Relaxed structures: PbTaTe3

Hydrostatic pressure was applied to PbTaTe3. The atoms and the lattice relaxed at each pressure.

PbTaTe3 (P63/mmc), at 1 GPa, relaxed in PBEsol (VASP):
{"group": "P6_3/mmc", "cell": {"a": 7.574, "c": 5.708}, "sites": [["Pb", "2d", "1/3", "2/3", 0.75], ["Ta", "2a", 0, 0, 0], ["Te", "6h", 0.182, 0.3639, 0.25]]}

PbTaTe3 (P63/mmc), at 2 GPa, relaxed in PBEsol (VASP):
{"group": "P6_3/mmc", "cell": {"a": 7.53, "c": 5.68}, "sites": [["Pb", "2d", "1/3", "2/3", 0.75], ["Ta", "2a", 0, 0, 0], ["Te", "6h", 0.1827, 0.3654, 0.25]]}

PbTaTe3 (P63/mmc), at 3 GPa, relaxed in PBEsol (VASP):
{"group": "P6_3/mmc", "cell": {"a": 7.492, "c": 5.646}, "sites": [["Pb", "2d", "1/3", "2/3", 0.75], ["Ta", "2a", 0, 0, 0], ["Te", "6h", 0.1834, 0.3669, 0.25]]}
